Computed properties of CaZrAsPO8 (Cm)

This crystal was modelled from BaZrP2O8 (C2/m) by replacing Ba by Ca, then replacing 50% of the P by As in an ordered pattern.

VASP relaxed the cell in r2SCAN, with PBE PAW potentials (O, P, Ca_sv, As, Zr_sv), a 520 eV cutoff, Gaussian smearing of 0.02 eV. A copy was also relaxed with the hybrid HSE06 (VASP) and PBEsol (VASP).

Computing times, on virtual CPUs of a shared Intel Xeon server
Method | k-points | One run
r2SCAN (VASP) | 6×6×4 | 4 min on 2 CPUs
PBEsol (VASP) | 6×6×4 | 3.1 min on 1 CPU
r2SCAN+rVV10 (VASP) | 6×6×4 | 2.9 min on 6 CPUs
HSE06 (VASP) | 3×3×2 | 2.2 min on 16 CPUs
One run is the wall time to compute the 12-atom cell from scratch, at fixed geometry with those k-points, plus any analysis of its bands, orbitals and charges, which differs between methods. Semilocal runs correct the energies, forces and stresses of HSE06 (VASP) for a coarse k-mesh, and a single run's time leaves them out.

The formation energy's elemental references include orthorhombic P. The HSE06 k-mesh is coarse, which can put its gap about 0.05 eV off.

data_CaZrAsPO8
_symmetry_space_group_name_H-M 'Cm'
_symmetry_Int_Tables_number 8
_cell_length_a 8.281
_cell_length_b 5.492
_cell_length_c 7.214
_cell_angle_alpha 90
_cell_angle_beta 90.23
_cell_angle_gamma 90
loop_
_atom_site_label
_atom_site_fract_x
_atom_site_fract_y
_atom_site_fract_z
O1 0.2411 0 0.5474
O2 0.7611 0 0.4231
O3 0.2701 0 0.9444
O4 0.7178 0 0.0749
O5 0.0326 0.2678 0.2857
O6 0.4768 0.2545 0.7197
As1 0.3585 0 0.7395
P1 0.6395 0 0.2613
Zr1 0.9992 0 0.4948
Ca1 0.9938 0 0.004

Method | Band gap (eV) | Formation energy (eV/atom) | Volume per atom (Å³) | Bulk modulus (GPa)
r2SCAN | 4.01 | −2.729 | 13.67 | 65
HSE06 | 5.35 | −2.635 | 13.88 | n/a
PBEsol | 3.34 | −2.554 | 13.68 | 60

In r2SCAN the gap is nearly direct; the valence edge is mainly O p. The hybrid M05 in the program VASP has no result, as it failed a test of convergence.

At 0 K, PBEsol finds no imaginary vibration at the zone centre. Its r2SCAN energy of mixing from CaZrP2O8 and CaZrAs2O8 in the C2/m structure is +5 meV/atom.